Computed properties of Co13Fe3 (Amm2)

Co13Fe3 was built from Mn13Fe3 (Amm2) by replacing Mn by Co.

Method
The geometry is from PBEsol (our DFT code, 420 eV cutoff) under symmetry constraints. Single-point runs followed with r2SCAN (VASP). Values from the machine-learned potential MACE-MPA-0 follow a separate relaxation.

Computing times, on virtual CPUs of a shared Intel Xeon server
Method | k-points | One run
PBEsol (our DFT code) | 5×7×7 | 2.5 min on 8 CPUs
r2SCAN (VASP) | 5×7×7 | not given
MACE-MPA-0 | n/a | under 1 s on 1 CPU
One run is the wall time to compute the 16-atom cell from scratch, at fixed geometry with those k-points, plus any analysis of its bands, orbitals and charges, which differs between methods.

The spins were started parallel, and another order may lie lower.

Properties
Property | Method and value
Formation energy (eV/atom) | PBEsol gives 0.026, MACE-MPA-0 gives 0.025
Spin moment per atom (μB) | PBEsol gives 1.76, r2SCAN gives 1.95
Volume per atom (Å³) | PBEsol gives 10.57, MACE-MPA-0 gives 11.16
Bulk modulus (GPa) | MACE-MPA-0 gives 163

It has no band gap in PBEsol, and the states at the Fermi level are mainly Co d. The hybrid HSE06 in our DFT code has no result, as its electronic state failed the program's own checks.

Stability
At 0 K, MACE-MPA-0 finds no imaginary vibration in a supercell of 64 atoms. In PBEsol it is unstable against its elements.

Structure
The crystal is orthorhombic (Amm2). Its primitive cell in extended XYZ format, in Å:
16
Lattice="0 0 6.9801 0.0571 -4.9218 0 4.922 0.0409 0" pbc="T T T"
Co 0.051 -0.05 0
Co 2.511 -2.462 0
Co 0.05 -0.049 3.49
Co 1.271 -1.246 1.738
Co 1.271 -1.246 5.242
Co 2.485 -0.028 0
Co 0.078 -2.484 0
Co 2.489 -0.012 3.49
Co 0.061 -2.488 3.49
Co 1.309 -3.72 1.733
Co 3.745 -1.235 5.247
Co 1.309 -3.72 5.247
Co 3.745 -1.235 1.733
Fe 2.506 -2.457 3.49
Fe 3.779 -3.704 1.724
Fe 3.779 -3.704 5.256